Hf4Al2Si3Ge (Cm)

Hf4Al2Si3Ge was derived from Hf2AlSi2 (Immm) by replacing 25% of the Si by Ge in an ordered pattern.

The geometry is from r2SCAN (our DFT code, 500 eV cutoff) under symmetry constraints. Values from the machine-learned potential PET-OMAD-S and SOGGA (VASP) follow a separate relaxation.

Computing times, on virtual CPUs of a shared AMD EPYC server
Method | k-points | One run
r2SCAN (our DFT code) | 7×7×5 | 2.4 min on 1 CPU
SOGGA (VASP) | 7×7×5 | not given
r2SCAN+SOC (our DFT code) | 7×7×5 | 2.9 min on 4 CPUs
PET-OMAD-S | n/a | under 1 s on 1 CPU
One run is the wall time to compute the 10-atom cell from scratch, at fixed geometry with those k-points, plus any analysis of its bands, orbitals and charges, which differs between methods.

SOGGA is a GGA for solids, which keeps the gradient expansion to second order. The density of states is a broadened average over interpolated bands, and can be 20% or more from the value at the Fermi level itself.

Monoclinic, Cm (No. 8), with a = 6.833 Å, b = 7.764 Å, c = 6.833 Å, β = 111.7°
Al 2a (0.254, 0, 0.249), 2a (0.751, 0, 0.746)
Ge 2a (0.858, 0, 0.143)
Si 2a (0.355, 0, 0.644), 2a (0.642, 0, 0.357), 2a (0.144, 0, 0.856)
Hf 4b (0.498, 0.209, 0.998), 4b (0.500, 0.289, 0.504)

Property | r2SCAN | PET-OMAD-S | SOGGA
Formation energy (eV/atom) | −0.637 | −0.660 | −0.719
Volume per atom (Å³) | 16.84 | 16.66 | 16.53
Bulk modulus (GPa) | n/a | 130 | n/a
Density of states within 0.4 eV of E_F (states/eV per atom) | 0.38 | n/a | 0.40

It has no band gap in r2SCAN, and the states at the Fermi level are mainly Hf d.

At 0 K, r2SCAN finds no imaginary vibration at the zone centre. Its r2SCAN energy of mixing from Hf2AlSi2 and Hf2AlGe2 in the Immm structure is +4 meV/atom.